Relaxed structures: TaNbO5

In TaNbO5, every Nb atom was replaced by V or Sb. Each began in the structure of TaNbO5, and the atoms and the lattice relaxed within its symmetry.

TaNbO5 (Pmc21), relaxed in r2SCAN (VASP):
{"group": "Pmc2_1", "cell": {"a": 3.557, "b": 12.115, "c": 5.603}, "sites": [["Nb", "2b", 0.5, 0.3904, 0.3463], ["O", "2a", 0, 0.1351, 0.7735], ["O", "2a", 0, 0.3662, 0.2266], ["O", "2b", 0.5, 0.0197, 0.3947], ["O", "2b", 0.5, 0.2493, 0.4992], ["O", "2b", 0.5, 0.4787, 0.6033], ["Ta", "2b", 0.5, 0.1085, 0.6564]]}

TaVO5 (Pmc21), relaxed in r2SCAN (VASP):
{"group": "Pmc2_1", "cell": {"a": 3.398, "b": 11.94, "c": 5.315}, "sites": [["O", "2a", 0, 0.1457, 0.8031], ["O", "2a", 0, 0.3802, 0.2324], ["O", "2b", 0.5, 0.0255, 0.3764], ["O", "2b", 0.5, 0.2545, 0.4788], ["O", "2b", 0.5, 0.4707, 0.6013], ["Ta", "2b", 0.5, 0.1143, 0.6565], ["V", "2b", 0.5, 0.392, 0.3515]]}

TaSbO5 (Pmc21), relaxed in r2SCAN (VASP):
{"group": "Pmc2_1", "cell": {"a": 3.83, "b": 12.893, "c": 3.885}, "sites": [["O", "2a", 0, 0.0977, 0.5142], ["O", "2a", 0, 0.4003, 0.4924], ["O", "2b", 0.5, 0.0657, 0.007], ["O", "2b", 0.5, 0.2507, 0.4956], ["O", "2b", 0.5, 0.4386, 0.9941], ["Sb", "2b", 0.5, 0.3984, 0.4941], ["Ta", "2b", 0.5, 0.1038, 0.5026]]}

TaVO5 (Pmc21), held on the lattice of TaNbO5, relaxed in r2SCAN (VASP):
{"group": "Pmc2_1", "cell": {"a": 3.557, "b": 12.181, "c": 5.572}, "sites": [["O", "2a", 0, 0.1272, 0.7182], ["O", "2a", 0, 0.3976, 0.3189], ["O", "2b", 0.5, 0.0291, 0.3171], ["O", "2b", 0.5, 0.257, 0.4797], ["O", "2b", 0.5, 0.4669, 0.662], ["Ta", "2b", 0.5, 0.1075, 0.5961], ["V", "2b", 0.5, 0.4001, 0.4079]]}
